Tetragonal HfZrZn2Cu2Al2 from first principles

HfZrZn2Cu2Al2 was derived from HfZrPd2Cu2Al2 (P-4m2) by replacing Pd by Zn.

Method
Our DFT code relaxed the cell in r2SCAN, with our DFT code's soft PAW datasets, plane waves to 500 eV, Gaussian smearing of 0.1 eV. A copy was also relaxed with PBEsol (our DFT code) and the machine-learned potential PET-OMAD-S.

Computing times, on virtual CPUs of a shared AMD EPYC server
Method | k-points | One run
r2SCAN (our DFT code) | 8×8×6 | 79 s on 1 CPU
PBEsol (our DFT code) | 8×8×6 | 63 s on 1 CPU
TM (VASP) | 8×8×6 | not given
r2SCAN+SOC (our DFT code) | 8×8×6 | 1.7 min on 2 CPUs
HSE06 (our DFT code) | 7×7×5 | 89 s on 4 CPUs
HSE12s (our DFT code) | 7×7×5 | 1.7 min on 4 CPUs
PET-OMAD-S | n/a | under 1 s on 1 CPU
One run is the wall time to compute the 8-atom cell from scratch, at fixed geometry with those k-points, plus any analysis of its bands, orbitals and charges, which differs between methods.

The density of states is a broadened average over interpolated bands, and can be 20% or more from the value at the Fermi level itself.

Properties
Property | Method and value
Formation energy (eV/atom) | r2SCAN gives −0.257, PBEsol gives −0.247, PET-OMAD-S gives −0.250
Volume per atom (Å³) | r2SCAN gives 15.43, PBEsol gives 15.22, PET-OMAD-S gives 15.27
Bulk modulus (GPa) | PBEsol gives 128, PET-OMAD-S gives 117
Density of states at E_F (states/eV per atom) | r2SCAN gives 0.28, PBEsol gives 0.31
Shear modulus (GPa) | PBEsol gives 41, PET-OMAD-S gives 31
Debye temperature from elasticity (K) | PBEsol gives 306, PET-OMAD-S gives 267
Highest phonon at Γ (cm⁻¹) | PBEsol gives 277, PET-OMAD-S gives 272

It has no band gap in r2SCAN. It has none in HSE06 or HSE12s either.

Stability
At 0 K, PET-OMAD-S finds it unstable, with imaginary vibration in a supercell of 64 atoms (down to 35i cm⁻¹).

Structure
data_HfZrZn2Cu2Al2
_symmetry_space_group_name_H-M 'P-4m2'
_symmetry_Int_Tables_number 115
_cell_length_a 4.428
_cell_length_b 4.428
_cell_length_c 6.293
_cell_angle_alpha 90
_cell_angle_beta 90
_cell_angle_gamma 90
loop_
_atom_site_label
_atom_site_fract_x
_atom_site_fract_y
_atom_site_fract_z
Al1 0.5 0.5 0
Al2 0 0 0.5
Cu1 0.5 0 0.2423
Zr1 0.5 0.5 0.5
Zn1 0 0.5 0.2462
Hf1 0 0 0